Cubic RhFeCoSi from first principles

RhFeCoSi was built from RuFeCoSi (F-43m; itself made from Co2FeSi by substitution) by replacing Ru by Rh.

How was it computed?
VASP relaxed the cell in LDA, with PBE PAW potentials (Si, Fe, Co, Rh_pv), a 500 eV cutoff, Gaussian smearing of 0.1 eV. A copy was also relaxed with the machine-learned potential MACE-MPA-0.

Computing times, on virtual CPUs of a shared server
Method | k-points | One run
LDA (VASP) | 12×12×12 | 98 s on 1 CPU
MACE-MPA-0 | n/a | under 1 s on 1 CPU
One run is the wall time to compute the 4-atom cell from scratch, at fixed geometry with those k-points, plus any analysis of its bands, orbitals and charges, which differs between methods.

The density of states is a broadened average over interpolated bands, and can be 20% or more from the value at the Fermi level itself. The Fermi velocity is from interpolated bands, which at times puts it 10 to 20% too low. Bulk RhFeCoSi was computed with parallel spins. At its relaxed geometry under LDA, one antiparallel start ends about 45 meV per magnetic atom higher, and no other order was tried.

Where are the atoms?
Cubic, F-43m (No. 216), with a = 5.678 Å
Si 4b (0, 0, 1/2)
Fe 4a (0, 0, 0)
Co 4d (1/4, 1/4, 3/4)
Rh 4c (1/4, 1/4, 1/4)

What is known of its stability?
At 0 K, MACE-MPA-0 finds no imaginary vibration in a supercell of 32 atoms.

What does the calculation predict?
Property | LDA | MACE-MPA-0
Formation energy (eV/atom) | −0.344 | −0.372
Spin moment per atom (μB) | 1.04 | n/a
Volume per atom (Å³) | 11.44 | 12.23
Bulk modulus (GPa) | n/a | 230
Density of states at E_F (states/eV per atom) | 1.49 | n/a
Mean Fermi velocity (10⁵ m/s) | 1.9 | n/a

It has no band gap in LDA, and the states at the Fermi level are mainly Fe d and Co d.